Relaxed structures: YScSe2

In YScSe2, every Y atom was replaced by La or Lu. Each began in the structure of YScSe2, and the atoms and the lattice relaxed within its symmetry.

YScSe2 (P4/mmm), relaxed in LDA (GPAW):
{"group": "P4/mmm", "cell": {"a": 3.896, "c": 5.508}, "sites": [["Sc", "1d", 0.5, 0.5, 0.5], ["Se", "1b", 0, 0, 0.5], ["Se", "1c", 0.5, 0.5, 0], ["Y", "1a", 0, 0, 0]]}

YScSe2 (P4/mmm), relaxed in r2SCAN+rVV10 (our DFT code):
{"group": "P4/mmm", "cell": {"a": 3.967, "c": 5.61}, "sites": [["Sc", "1d", 0.5, 0.5, 0.5], ["Se", "1b", 0, 0, 0.5], ["Se", "1c", 0.5, 0.5, 0], ["Y", "1a", 0, 0, 0]]}

YScSe2 (P4/mmm), relaxed in MS-B86bl (VASP):
{"group": "P4/mmm", "cell": {"a": 3.996, "c": 5.649}, "sites": [["Sc", "1d", 0.5, 0.5, 0.5], ["Se", "1b", 0, 0, 0.5], ["Se", "1c", 0.5, 0.5, 0], ["Y", "1a", 0, 0, 0]]}

YScSe2 (P4/mmm), relaxed in HISS+SOC (our DFT code):
{"group": "P4/mmm", "cell": {"a": 3.96, "c": 5.609}, "sites": [["Sc", "1d", 0.5, 0.5, 0.5], ["Se", "1b", 0, 0, 0.5], ["Se", "1c", 0.5, 0.5, 0], ["Y", "1a", 0, 0, 0]]}

LaScSe2 (P4/mmm), relaxed in PBEsol (our DFT code):
{"group": "P4/mmm", "cell": {"a": 4.09, "c": 5.77}, "sites": [["La", "1a", 0, 0, 0], ["Sc", "1d", 0.5, 0.5, 0.5], ["Se", "1b", 0, 0, 0.5], ["Se", "1c", 0.5, 0.5, 0]]}

LaScSe2 (P4/mmm), relaxed in LDA (GPAW):
{"group": "P4/mmm", "cell": {"a": 4.059, "c": 5.726}, "sites": [["La", "1a", 0, 0, 0], ["Sc", "1d", 0.5, 0.5, 0.5], ["Se", "1b", 0, 0, 0.5], ["Se", "1c", 0.5, 0.5, 0]]}

LaScSe2 (P4/mmm), relaxed in r2SCAN+rVV10 (our DFT code):
{"group": "P4/mmm", "cell": {"a": 4.128, "c": 5.823}, "sites": [["La", "1a", 0, 0, 0], ["Sc", "1d", 0.5, 0.5, 0.5], ["Se", "1b", 0, 0, 0.5], ["Se", "1c", 0.5, 0.5, 0]]}

LaScSe2 (P4/mmm), relaxed in MS-B86bl (VASP):
{"group": "P4/mmm", "cell": {"a": 4.145, "c": 5.85}, "sites": [["La", "1a", 0, 0, 0], ["Sc", "1d", 0.5, 0.5, 0.5], ["Se", "1b", 0, 0, 0.5], ["Se", "1c", 0.5, 0.5, 0]]}

LaScSe2 (P4/mmm), relaxed in HSE06 (our DFT code):
{"group": "P4/mmm", "cell": {"a": 4.123, "c": 5.825}, "sites": [["La", "1a", 0, 0, 0], ["Sc", "1d", 0.5, 0.5, 0.5], ["Se", "1b", 0, 0, 0.5], ["Se", "1c", 0.5, 0.5, 0]]}

LaScSe2 (P4/mmm), relaxed in HISS+SOC (our DFT code):
{"group": "P4/mmm", "cell": {"a": 4.124, "c": 5.824}, "sites": [["La", "1a", 0, 0, 0], ["Sc", "1d", 0.5, 0.5, 0.5], ["Se", "1b", 0, 0, 0.5], ["Se", "1c", 0.5, 0.5, 0]]}

LuScSe2 (P4/mmm), relaxed in PBEsol (our DFT code):
{"group": "P4/mmm", "cell": {"a": 3.877, "c": 5.484}, "sites": [["Lu", "1a", 0, 0, 0], ["Sc", "1d", 0.5, 0.5, 0.5], ["Se", "1b", 0, 0, 0.5], ["Se", "1c", 0.5, 0.5, 0]]}

LuScSe2 (P4/mmm), relaxed in LDA (GPAW):
{"group": "P4/mmm", "cell": {"a": 3.839, "c": 5.427}, "sites": [["Lu", "1a", 0, 0, 0], ["Sc", "1d", 0.5, 0.5, 0.5], ["Se", "1b", 0, 0, 0.5], ["Se", "1c", 0.5, 0.5, 0]]}

LuScSe2 (P4/mmm), relaxed in r2SCAN+rVV10 (our DFT code):
{"group": "P4/mmm", "cell": {"a": 3.904, "c": 5.521}, "sites": [["Lu", "1a", 0, 0, 0], ["Sc", "1d", 0.5, 0.5, 0.5], ["Se", "1b", 0, 0, 0.5], ["Se", "1c", 0.5, 0.5, 0]]}

LuScSe2 (P4/mmm), relaxed in HSE06 (our DFT code):
{"group": "P4/mmm", "cell": {"a": 3.917, "c": 5.547}, "sites": [["Lu", "1a", 0, 0, 0], ["Sc", "1d", 0.5, 0.5, 0.5], ["Se", "1b", 0, 0, 0.5], ["Se", "1c", 0.5, 0.5, 0]]}

LuScSe2 (P4/mmm), relaxed in HISS+SOC (our DFT code):
{"group": "P4/mmm", "cell": {"a": 3.908, "c": 5.534}, "sites": [["Lu", "1a", 0, 0, 0], ["Sc", "1d", 0.5, 0.5, 0.5], ["Se", "1b", 0, 0, 0.5], ["Se", "1c", 0.5, 0.5, 0]]}

LaScSe2 (P4/mmm), held on the lattice of YScSe2, relaxed in r2SCAN (our DFT code):
{"group": "P4/mmm", "cell": {"a": 3.983, "c": 5.631}, "sites": [["La", "1a", 0, 0, 0], ["Sc", "1d", 0.5, 0.5, 0.5], ["Se", "1b", 0, 0, 0.5], ["Se", "1c", 0.5, 0.5, 0]]}

LaScSe2 (P4/mmm), held on the lattice of YScSe2, relaxed in PBEsol (our DFT code):
{"group": "P4/mmm", "cell": {"a": 3.934, "c": 5.564}, "sites": [["La", "1a", 0, 0, 0], ["Sc", "1d", 0.5, 0.5, 0.5], ["Se", "1b", 0, 0, 0.5], ["Se", "1c", 0.5, 0.5, 0]]}

LaScSe2 (P4/mmm), held on the lattice of YScSe2, relaxed in LDA (GPAW):
{"group": "P4/mmm", "cell": {"a": 3.896, "c": 5.508}, "sites": [["La", "1a", 0, 0, 0], ["Sc", "1d", 0.5, 0.5, 0.5], ["Se", "1b", 0, 0, 0.5], ["Se", "1c", 0.5, 0.5, 0]]}

LaScSe2 (P4/mmm), held on the lattice of YScSe2, relaxed in r2SCAN+rVV10 (our DFT code):
{"group": "P4/mmm", "cell": {"a": 3.967, "c": 5.609}, "sites": [["La", "1a", 0, 0, 0], ["Sc", "1d", 0.5, 0.5, 0.5], ["Se", "1b", 0, 0, 0.5], ["Se", "1c", 0.5, 0.5, 0]]}

LaScSe2 (P4/mmm), held on the lattice of YScSe2, relaxed in MS-B86bl (VASP):
{"group": "P4/mmm", "cell": {"a": 3.996, "c": 5.649}, "sites": [["La", "1a", 0, 0, 0], ["Sc", "1d", 0.5, 0.5, 0.5], ["Se", "1b", 0, 0, 0.5], ["Se", "1c", 0.5, 0.5, 0]]}

LaScSe2 (P4/mmm), held on the lattice of YScSe2, relaxed in HSE06 (our DFT code):
{"group": "P4/mmm", "cell": {"a": 3.964, "c": 5.615}, "sites": [["La", "1a", 0, 0, 0], ["Sc", "1d", 0.5, 0.5, 0.5], ["Se", "1b", 0, 0, 0.5], ["Se", "1c", 0.5, 0.5, 0]]}

LaScSe2 (P4/mmm), held on the lattice of YScSe2, relaxed in HISS+SOC (our DFT code):
{"group": "P4/mmm", "cell": {"a": 3.96, "c": 5.608}, "sites": [["La", "1a", 0, 0, 0], ["Sc", "1d", 0.5, 0.5, 0.5], ["Se", "1b", 0, 0, 0.5], ["Se", "1c", 0.5, 0.5, 0]]}
